Relaxed structures: HfNbN2

One point defect at a time was put into HfNbN2: Hf vacancy; Nb-on-Hf antisite. The perfect cell has 32 atoms. Its lattice was held, and the atoms relaxed.

HfNbN2 (Pbcm), relaxed in PBEsol:
{"group": "Pbcm", "cell": {"a": 6.081, "b": 5.261, "c": 5.458}, "sites": [["Hf", "4d", 0.1277, 0.0819, 0.25], ["N", "4c", 0.1292, 0.75, 0], ["N", "4c", 0.3785, 0.25, 0], ["Nb", "4d", 0.3789, 0.5848, 0.25]]}

A neutral Hf vacancy in HfNbN2 (Pbcm), 32-atom cell, relaxed in r2SCAN:
31
Lattice="0 5.2885 5.5087 0 -5.2885 5.5087 6.1136 -5.2885 0" pbc="T T T"
Nb 2.276 -2.168 1.377
N 3.804 -1.307 2.746
N 2.306 -3.979 2.759
N 5.241 -3.936 2.782
N 0.788 -1.416 2.804
Hf 5.361 -5.706 4.083
Nb 3.779 -3.08 4.138
Nb 2.299 -0.461 4.089
Hf 0.786 2.163 4.06
Nb 2.299 -5.749 4.174
Hf 0.786 -3.125 4.203
N 5.241 -9.225 5.481
N 3.804 -6.596 5.517
N 5.332 -3.974 5.519
N 2.366 -3.921 5.506
N 0.782 -1.353 5.532
N 3.827 -1.288 5.528
N 2.306 1.31 5.504
N 0.788 3.873 5.459
Hf 5.309 -7.557 6.886
Nb 3.734 -4.772 6.886
Nb 2.366 -2.218 6.886
Hf 5.416 -2.176 6.886
Hf 0.783 0.424 6.886
Nb 3.809 0.508 6.886
N 0.782 -1.353 8.239
N 3.827 -1.288 8.243
N 5.332 -3.974 8.253
N 2.366 -3.921 8.266
Nb 3.779 -3.08 9.634
Hf 5.361 -5.706 9.689

A neutral Hf vacancy in HfNbN2 (Pbcm), 32-atom cell, relaxed in PBEsol:
31
Lattice="0 5.2611 5.4584 0 -5.2611 5.4584 6.0813 -5.2611 0" pbc="T T T"
Nb 2.26 -2.157 1.365
N 2.301 -3.955 2.737
N 3.778 -1.303 2.723
N 5.216 -3.922 2.754
N 0.793 -1.394 2.774
Hf 5.332 -5.685 4.049
Hf 0.775 2.152 4.023
Nb 2.286 -5.711 4.134
Nb 3.769 -3.06 4.102
Nb 2.286 -0.45 4.053
Hf 0.775 -3.109 4.164
N 5.216 -9.183 5.433
N 0.793 3.867 5.414
N 3.778 -6.564 5.464
N 2.352 -3.913 5.454
N 5.296 -3.949 5.465
N 0.789 -1.336 5.477
N 3.79 -1.285 5.473
N 2.301 1.306 5.451
Hf 5.293 -7.512 6.823
Nb 3.725 -4.768 6.823
Nb 2.336 -2.218 6.823
Hf 5.383 -2.156 6.823
Hf 0.774 0.431 6.823
Nb 3.798 0.491 6.823
N 2.352 -3.913 8.192
N 5.296 -3.949 8.181
N 0.789 -1.336 8.169
N 3.79 -1.285 8.173
Nb 3.769 -3.06 9.544
Hf 5.332 -5.685 9.597

A neutral Nb-on-Hf antisite in HfNbN2 (Pbcm), 32-atom cell, relaxed in r2SCAN:
32
Lattice="0 5.2885 5.5087 0 -5.2885 5.5087 6.1136 -5.2885 0" pbc="T T T"
Nb 2.31 -2.177 1.377
Nb 0.776 0.439 1.377
N 2.314 -3.963 2.746
N 0.785 -1.301 2.749
N 3.803 -1.32 2.749
N 5.349 -3.977 2.753
Nb 2.32 -5.743 4.125
Hf 5.332 -5.718 4.139
Hf 0.785 -3.078 4.122
Nb 3.794 -3.096 4.129
Nb 2.32 -0.454 4.138
Hf 0.785 2.21 4.141
N 5.349 -9.266 5.511
N 3.803 -6.608 5.514
N 2.29 -3.976 5.515
N 5.326 -3.962 5.515
N 0.782 -1.333 5.513
N 3.808 -1.323 5.511
N 2.314 1.325 5.517
N 0.785 3.987 5.514
Hf 5.342 -7.517 6.886
Nb 3.775 -4.827 6.886
Nb 2.304 -2.218 6.886
Hf 5.335 -2.194 6.886
Hf 0.782 0.434 6.886
Nb 3.821 0.448 6.886
N 2.29 -3.976 8.257
N 5.326 -3.962 8.257
N 0.782 -1.333 8.259
N 3.808 -1.323 8.261
Hf 5.332 -5.718 9.633
Nb 3.794 -3.096 9.643

A neutral Nb-on-Hf antisite in HfNbN2 (Pbcm), 32-atom cell, relaxed in PBEsol:
32
Lattice="0 5.2611 5.4584 0 -5.2611 5.4584 6.0813 -5.2611 0" pbc="T T T"
Nb 2.293 -2.17 1.365
Nb 0.772 0.438 1.365
N 5.315 -3.958 2.724
N 2.31 -3.943 2.723
N 0.788 -1.291 2.72
N 3.776 -1.314 2.725
Nb 2.302 -5.708 4.089
Hf 5.307 -5.693 4.099
Hf 0.777 -3.065 4.085
Nb 3.78 -3.077 4.092
Nb 2.302 -0.447 4.098
Hf 0.777 2.197 4.102
N 5.315 -9.219 5.464
N 3.776 -6.576 5.462
N 2.283 -3.956 5.467
N 5.289 -3.942 5.463
N 0.787 -1.324 5.461
N 3.778 -1.317 5.46
N 2.31 1.318 5.465
N 0.788 3.97 5.467
Hf 5.315 -7.471 6.823
Nb 3.762 -4.81 6.823
Nb 2.289 -2.207 6.823
Hf 5.309 -2.182 6.823
Hf 0.775 0.435 6.823
Nb 3.803 0.443 6.823
N 2.283 -3.956 8.179
N 5.289 -3.942 8.183
N 0.787 -1.324 8.185
N 3.778 -1.317 8.186
Hf 5.307 -5.693 9.547
Nb 3.78 -3.077 9.554
